Relaxed structures: TiTaNb2Co8

Biaxial strain was applied to TiTaNb2Co8 in the (0001) plane. Positive strain is tensile. The atoms and the rest of the lattice relaxed, so that the only stress is the imposed one.

TiTaNb2Co8 (R3m), relaxed in PBEsol (VASP):
{"group": "R3m", "cell": {"a": 4.676, "c": 22.918}, "sites": [["Co", "3a", 0, 0, 0.3128], ["Co", "3a", 0, 0, 0.8124], ["Co", "9b", 0.0032, 0.5016, 0.0628], ["Co", "9b", 0.1677, 0.3355, 0.8954], ["Nb", "3a", 0, 0, 0.5031], ["Nb", "3a", 0, 0, 0.6287], ["Ta", "3a", 0, 0, 0.1219], ["Ti", "3a", 0, 0, 0.9965]]}

TiTaNb2Co8 (R3m), -3% biaxial strain in the (0001) plane, relaxed in r2SCAN (VASP):
{"group": "R3m", "cell": {"a": 4.558, "c": 23.564}, "sites": [["Co", "3a", 0, 0, 0.1876], ["Co", "3a", 0, 0, 0.6873], ["Co", "9b", 0.0019, 0.501, 0.4377], ["Co", "9b", 0.1681, 0.3362, 0.271], ["Nb", "3a", 0, 0, 0.3719], ["Nb", "3a", 0, 0, 0.4962], ["Ta", "3a", 0, 0, 0.8793], ["Ti", "3a", 0, 0, 0.0016]]}

TiTaNb2Co8 (R3m), -3% biaxial strain in the (0001) plane, relaxed in PBEsol (VASP):
{"group": "R3m", "cell": {"a": 4.536, "c": 23.429}, "sites": [["Co", "3a", 0, 0, 0.3127], ["Co", "3a", 0, 0, 0.8124], ["Co", "9b", 0.0022, 0.5011, 0.0622], ["Co", "9b", 0.1673, 0.3346, 0.8957], ["Nb", "3a", 0, 0, 0.5033], ["Nb", "3a", 0, 0, 0.6275], ["Ta", "3a", 0, 0, 0.1214], ["Ti", "3a", 0, 0, 0.9988]]}

TiTaNb2Co8 (R3m), -1.5% biaxial strain in the (0001) plane, relaxed in r2SCAN (VASP):
{"group": "R3m", "cell": {"a": 4.629, "c": 23.284}, "sites": [["Co", "3a", 0, 0, 0.1876], ["Co", "3a", 0, 0, 0.6873], ["Co", "9b", 0.0025, 0.5013, 0.4379], ["Co", "9b", 0.1684, 0.3369, 0.2707], ["Nb", "3a", 0, 0, 0.3709], ["Nb", "3a", 0, 0, 0.4962], ["Ta", "3a", 0, 0, 0.8789], ["Ti", "3a", 0, 0, 0.0032]]}

TiTaNb2Co8 (R3m), -1.5% biaxial strain in the (0001) plane, relaxed in PBEsol (VASP):
{"group": "R3m", "cell": {"a": 4.606, "c": 23.16}, "sites": [["Co", "3a", 0, 0, 0.3127], ["Co", "3a", 0, 0, 0.8124], ["Co", "9b", 0.0027, 0.5013, 0.0625], ["Co", "9b", 0.1675, 0.335, 0.8956], ["Nb", "3a", 0, 0, 0.5031], ["Nb", "3a", 0, 0, 0.6282], ["Ta", "3a", 0, 0, 0.1217], ["Ti", "3a", 0, 0, 0.9976]]}

TiTaNb2Co8 (R3m), +1.5% biaxial strain in the (0001) plane, relaxed in r2SCAN (VASP):
{"group": "R3m", "cell": {"a": 4.77, "c": 22.805}, "sites": [["Co", "3a", 0, 0, 0.3127], ["Co", "3a", 0, 0, 0.8124], ["Co", "9b", 0.0045, 0.5023, 0.0631], ["Co", "9b", 0.1683, 0.3367, 0.8951], ["Nb", "3a", 0, 0, 0.5034], ["Nb", "3a", 0, 0, 0.6298], ["Ta", "3a", 0, 0, 0.1218], ["Ti", "3a", 0, 0, 0.9953]]}

TiTaNb2Co8 (R3m), +1.5% biaxial strain in the (0001) plane, relaxed in PBEsol (VASP):
{"group": "R3m", "cell": {"a": 4.746, "c": 22.693}, "sites": [["Co", "3a", 0, 0, 0.3128], ["Co", "3a", 0, 0, 0.8124], ["Co", "9b", 0.0036, 0.5018, 0.063], ["Co", "9b", 0.1679, 0.3357, 0.8953], ["Nb", "3a", 0, 0, 0.5028], ["Nb", "3a", 0, 0, 0.6289], ["Ta", "3a", 0, 0, 0.1223], ["Ti", "3a", 0, 0, 0.996]]}

TiTaNb2Co8 (R3m), +3% biaxial strain in the (0001) plane, relaxed in r2SCAN (VASP):
{"group": "R3m", "cell": {"a": 4.84, "c": 22.583}, "sites": [["Co", "3a", 0, 0, 0.1876], ["Co", "3a", 0, 0, 0.6872], ["Co", "9b", 0.0038, 0.5019, 0.4383], ["Co", "9b", 0.1692, 0.3384, 0.2701], ["Nb", "3a", 0, 0, 0.37], ["Nb", "3a", 0, 0, 0.4969], ["Ta", "3a", 0, 0, 0.8778], ["Ti", "3a", 0, 0, 0.0053]]}

TiTaNb2Co8 (R3m), +3% biaxial strain in the (0001) plane, relaxed in PBEsol (VASP):
{"group": "R3m", "cell": {"a": 4.816, "c": 22.475}, "sites": [["Co", "3a", 0, 0, 0.1876], ["Co", "3a", 0, 0, 0.6872], ["Co", "9b", 0.0027, 0.5014, 0.4381], ["Co", "9b", 0.1687, 0.3374, 0.2702], ["Nb", "3a", 0, 0, 0.3709], ["Nb", "3a", 0, 0, 0.4974], ["Ta", "3a", 0, 0, 0.8774], ["Ti", "3a", 0, 0, 0.0046]]}

TiTaNb2Co8 (R3m), +3% biaxial strain in the (0001) plane, other dimensions held, relaxed in r2SCAN (VASP):
{"group": "R3m", "cell": {"a": 4.84, "c": 23.036}, "sites": [["Co", "3a", 0, 0, 0.1876], ["Co", "3a", 0, 0, 0.6873], ["Co", "9b", 0.0042, 0.5021, 0.4385], ["Co", "9b", 0.1694, 0.3387, 0.2701], ["Nb", "3a", 0, 0, 0.3694], ["Nb", "3a", 0, 0, 0.4961], ["Ta", "3a", 0, 0, 0.8783], ["Ti", "3a", 0, 0, 0.0057]]}

TiTaNb2Co8 (R3m), +3% biaxial strain in the (0001) plane, other dimensions held, relaxed in PBEsol (VASP):
{"group": "R3m", "cell": {"a": 4.816, "c": 22.918}, "sites": [["Co", "3a", 0, 0, 0.1876], ["Co", "3a", 0, 0, 0.6872], ["Co", "9b", 0.0032, 0.5016, 0.4383], ["Co", "9b", 0.1689, 0.3377, 0.2701], ["Nb", "3a", 0, 0, 0.3703], ["Nb", "3a", 0, 0, 0.4966], ["Ta", "3a", 0, 0, 0.8779], ["Ti", "3a", 0, 0, 0.0049]]}
